Cubic Mn4Co4BiSb3 from first principles

Mn4Co4BiSb3 was derived from MnRhSb (F-43m) by replacing 25% of the Sb by Bi in an ordered pattern, then replacing Rh by Co.

Structure relaxed by PBEsol in our DFT code. Relaxed separately: the machine-learned potential PET-OMat-S.

Computing times, on virtual CPUs of a shared AMD EPYC server
Method | k-points | One run
PBEsol (our DFT code) | 5×5×5 | 74 s on 1 CPU
r2SCAN (our DFT code) | 5×5×5 | 63 s on 1 CPU
TM (VASP) | 5×5×5 | not given
PET-OMat-S | n/a | under 1 s on 1 CPU
PBEsol+DMFT (w2dynamics) | 6×6×6 | not given
One run is the wall time to compute the 12-atom cell from scratch, at fixed geometry with those k-points, plus any analysis of its bands, orbitals and charges, which differs between methods. DMFT's k-points and times are for primitive cells, which can have fewer atoms, and one run covers its bands and all the iterations of its loop.

The formation energy's elemental references include antiferromagnetic fcc Mn. The density of states is a broadened average over interpolated bands, and can be 20% or more from the value at the Fermi level itself. Bulk Mn4Co4BiSb3 was computed with parallel spins. At its relaxed geometry under PBEsol, the lower of two antiparallel starts ends about 85 meV per magnetic atom higher, and no other order was tried.

The crystal is cubic (P-43m). Its primitive cell in extended XYZ format, in Å:
12
Lattice="0 0 5.7687 5.7687 0 0 0 5.7687 0" pbc="T T T"
Mn 0 0 0
Mn 2.884 2.884 0
Mn 0 2.884 2.884
Mn 2.884 0 2.884
Co 4.361 4.361 4.361
Co 1.408 1.408 4.361
Co 4.361 1.408 1.408
Co 1.408 4.361 1.408
Bi 2.884 2.884 2.884
Sb 0 0 2.884
Sb 2.884 0 0
Sb 0 2.884 0

Formation energy (eV/atom): PBEsol gives 0.007, PET-OMat-S gives −0.027
Spin moment per atom (μB): PBEsol gives 1.00
Volume per atom (Å³): PBEsol gives 16.00, PET-OMat-S gives 16.71
Bulk modulus (GPa): PBEsol gives 133, PET-OMat-S gives 113
Density of states within 0.4 eV of E_F (states/eV per atom): PBEsol gives 0.67
Shear modulus (GPa): PBEsol gives 58, PET-OMat-S gives 43

It has no band gap in PBEsol, and the states at the Fermi level are mainly Co d and Mn d. Local-orbital PBEsol in the program SIESTA disagrees on the formation energy, giving 0.129 eV/atom. The hybrid HSE06 in our DFT code has no result, as its electronic state failed the program's own checks. Dynamical mean-field theory (PBEsol+DMFT in w2dynamics; U = 7.3 eV and J = 0.88 eV on Co d; U = 6 eV and J = 0.76 eV on Mn d; a static U of 2 eV on Sb p) describes the paramagnet at 600 K. Such results depend on U and J, and some true Mott insulators stay metals. The paramagnet is a bad metal, in which d electrons of Mn scatter too strongly to form quasiparticles, so it has no mass enhancement. It has unscreened d moments of up to 3.4 μB.

At 0 K, PBEsol finds no imaginary vibration at the zone centre.